Relaxed structures: ScBiTe

In ScBiTe, a fraction x of the Te atoms was replaced by Se. Every composition used one cell of 12 atoms with 4 of these sites, and the atoms and the lattice relaxed.

ScBiTe (P4/nmm), relaxed in r2SCAN:
{"group": "P4/nmm", "origin": 2, "cell": {"a": 4.311, "c": 8.875}, "sites": [["Bi", "2a", 0.25, 0.75, 0], ["Sc", "2c", 0.25, 0.25, 0.7143], ["Te", "2c", 0.25, 0.25, 0.377]]}

ScBiTe (P4/nmm), relaxed in PBEsol:
{"group": "P4/nmm", "origin": 2, "cell": {"a": 4.266, "c": 8.709}, "sites": [["Bi", "2a", 0.25, 0.75, 0], ["Sc", "2c", 0.25, 0.25, 0.717], ["Te", "2c", 0.25, 0.25, 0.3769]]}

Sc4Bi4Te3Se (I4mm), unstable to distortion according to a learned potential, relaxed in PBEsol:
{"group": "I4mm", "cell": {"a": 6.005, "c": 17.259}, "sites": [["Bi", "8c", 0.25, 0.25, 0.2492], ["Sc", "2a", 0, 0, 0.39], ["Sc", "2a", 0, 0, 0.9007], ["Sc", "4b", 0, 0.5, 0.1064], ["Se", "2a", 0, 0, 0.0621], ["Te", "2a", 0, 0, 0.5608], ["Te", "4b", 0, 0.5, 0.4383]]}

Sc2Bi2TeSe (P4mm), relaxed in r2SCAN:
{"group": "P4mm", "cell": {"a": 4.263, "c": 8.697}, "sites": [["Bi", "2c", 0, 0.5, 0.9965], ["Sc", "1a", 0, 0, 0.7073], ["Sc", "1b", 0.5, 0.5, 0.3006], ["Se", "1b", 0.5, 0.5, 0.6223], ["Te", "1a", 0, 0, 0.3769]]}

Sc2Bi2TeSe (P4mm), relaxed in PBEsol:
{"group": "P4mm", "cell": {"a": 4.222, "c": 8.545}, "sites": [["Bi", "2c", 0, 0.5, 0.9975], ["Sc", "1a", 0, 0, 0.709], ["Sc", "1b", 0.5, 0.5, 0.2971], ["Se", "1b", 0.5, 0.5, 0.623], ["Te", "1a", 0, 0, 0.3761]]}

Sc4Bi4TeSe3 (I4mm), unstable to distortion according to a learned potential, relaxed in PBEsol:
{"group": "I4mm", "cell": {"a": 5.936, "c": 16.914}, "sites": [["Bi", "8c", 0.25, 0.25, 0.2495], ["Sc", "2a", 0, 0, 0.0938], ["Sc", "2a", 0, 0, 0.6064], ["Sc", "4b", 0, 0.5, 0.4012], ["Se", "2a", 0, 0, 0.9367], ["Se", "4b", 0, 0.5, 0.0618], ["Te", "2a", 0, 0, 0.4389]]}

ScBiSe (P4/nmm), relaxed in r2SCAN:
{"group": "P4/nmm", "origin": 2, "cell": {"a": 4.205, "c": 8.492}, "sites": [["Bi", "2a", 0.25, 0.75, 0], ["Sc", "2c", 0.25, 0.25, 0.6919], ["Se", "2c", 0.25, 0.25, 0.3769]]}

ScBiSe (P4/nmm), relaxed in PBEsol:
{"group": "P4/nmm", "origin": 2, "cell": {"a": 4.17, "c": 8.354}, "sites": [["Bi", "2a", 0.25, 0.75, 0], ["Sc", "2c", 0.25, 0.25, 0.6931], ["Se", "2c", 0.25, 0.25, 0.3751]]}
